Relaxed structures: Ca3MgB16

In Ca3MgB16, every B atom was replaced by Al, Ga or In. Each began in the structure of Ca3MgB16, and the atoms and the lattice relaxed within its symmetry.

Ca3MgB16 (Pm), relaxed in PBEsol (VASP):
{"group": "Pm", "cell": {"a": 5.385, "b": 4.375, "c": 8.047, "beta": 90.47}, "sites": [["B", "1a", 0.2465, 0, 0.332], ["B", "1a", 0.412, 0, 0.1338], ["B", "1a", 0.7455, 0, 0.1737], ["B", "1a", 0.9119, 0, 0.3674], ["B", "1b", 0.0873, 0.5, 0.6365], ["B", "1b", 0.2595, 0.5, 0.8238], ["B", "1b", 0.5929, 0.5, 0.8662], ["B", "1b", 0.7536, 0.5, 0.6748], ["B", "2c", 0.1161, 0.3075, 0.4341], ["B", "2c", 0.3883, 0.1922, 0.922], ["B", "2c", 0.6182, 0.3072, 0.0701], ["B", "2c", 0.875, 0.1916, 0.5711], ["Ca", "1a", 0.9205, 0, 0.8627], ["Ca", "1b", 0.0838, 0.5, 0.1354], ["Ca", "1b", 0.5757, 0.5, 0.3658], ["Mg", "1a", 0.4156, 0, 0.6333]]}
